Crystal record: Sr2MgMn2F10 (C2/m)

The starting structure is that of Ba2Mg2MnF10 (C2/m), with the Mg on one of its sites replaced by Mn, and Ba replaced by Sr.

VASP relaxed the atoms and the lattice in PBE+U, with PBE PAW potentials (F, Mg, Mn_pv, Sr_sv), a 520 eV cutoff, Gaussian smearing of 0.05 eV, U = 3.9 eV on Mn d and 4×4×3 k-points along the computed cell's own vectors. r2SCAN was run once at that geometry, with no U, from the same starting spins. The spins are collinear and spin–orbit coupling is left out, so no moment has an orbital part. An atom's moment is the part within a sphere round it, so the atoms' moments needn't add up to the cell's. In a test, such moments on V to Ni lay typically 0.2 to 0.4 μB from measured ordered moments. In a test, a search of spin orders like the one below ended with antiparallel spins for three in four known antiferromagnets, and with parallel ones for seven in eight ferromagnets.

Computing times, on virtual CPUs of a shared Intel Xeon server
Method | k-points | Work | Runs | Total CPU time
PBE+U (VASP) | 4×4×3 | 1 cell of 30 atoms, relaxed | 6 | 8.4 h
r2SCAN (VASP) | 4×4×3 | 1 cell of 30 atoms, fixed geometry | 1 | 4.2 h
A total includes any relaxation, mostly from another method's geometry, and further runs for band edges, spin states, other properties or references, whose cells and meshes can differ.

A machine-learned potential finds that the relaxed structure, once disturbed, distorts and gains about 15 meV per atom or more. The PBE+U formation energy is against the pure elements, each relaxed by the same method but with no U on Mn. It includes the fitted corrections of Wang et al. (2021) that the Materials Project uses: −0.462 eV for each F and −1.668 eV for each Mn. In a test on known compounds, such values lay typically 0.05 eV per atom from measured enthalpies, and over 0.18 in one case of ten. It doesn't show whether the crystal is stable against other compounds.

The crystal is monoclinic (C2/m). Its 30-atom cell in POSCAR format:
Sr2MgMn2F10
1.0
9.148 -3.041 0.116
9.148 3.041 0.116
-2.7528 0 7.4492
F Mg Mn Sr
20 2 4 4
Direct
0.3832 0.8452 0.0782
0.6168 0.1548 0.9218
0.1548 0.6168 0.9218
0.8452 0.3832 0.0782
0.4951 0.4951 0.1705
0.5049 0.5049 0.8295
0.0048 0.0048 0.1643
0.9952 0.9952 0.8357
0.5 0 0
0 0.5 0
0.1387 0.1387 0.7349
0.8613 0.8613 0.2651
0.246 0.754 0.5
0.754 0.246 0.5
0.4076 0.8996 0.4695
0.5924 0.1004 0.5305
0.1004 0.5924 0.5305
0.8996 0.4076 0.4695
0.2464 0.2464 0.2925
0.7536 0.7536 0.7075
0.262 0.738 0
0.738 0.262 0
0.1741 0.1741 0.024
0.8259 0.8259 0.976
0.0743 0.0743 0.4365
0.9257 0.9257 0.5635
0.2802 0.2802 0.6843
0.7198 0.7198 0.3157
0.3849 0.3849 0.3113
0.6151 0.6151 0.6887

Spin moments in μB, in the same order of atoms:
PBE+U: 0.02 −0.02 −0.02 0.02 0.00 0.00 −0.02 0.02 0.00 0.00 0.00 0.00 0.00 0.00 −0.02 0.02 0.02 −0.02 0.03 −0.03 0.00 0.00 4.66 −4.66 −4.67 4.67 0.00 0.00 0.00 0.00
r2SCAN: 0.03 −0.03 −0.03 0.03 0.00 0.00 −0.03 0.03 0.00 0.00 0.00 0.00 0.00 0.00 −0.03 0.03 0.03 −0.03 0.04 −0.04 0.00 0.00 4.59 −4.59 −4.61 4.61 0.00 0.00 0.00 0.00

Property | Method and value
Net spin moment of the 30-atom cell | PBE+U gives 0.00 μB, r2SCAN gives 0.00 μB
Formation energy | PBE+U gives −3.583 eV/atom
Volume | PBE+U gives 13.88 Å³ per atom

In PBE+U the state given has antiparallel spins that cancel, and a gap at the computed k-points. Its spins started with sizes of 5 μB on Mn. The crystal was first relaxed from a start with parallel spins, and two other patterns of signs were then tried at that geometry. The lower lay 9 meV per atom of Mn below the first state, so it was relaxed in its turn and is the one given. The first had parallel spins, with a net moment of 20.00 μB for this cell. So small a difference leaves the true order open. The relaxation kept the symmetry of the atoms and their starting spins. Any distortions of under 0.02 Å were then averaged out.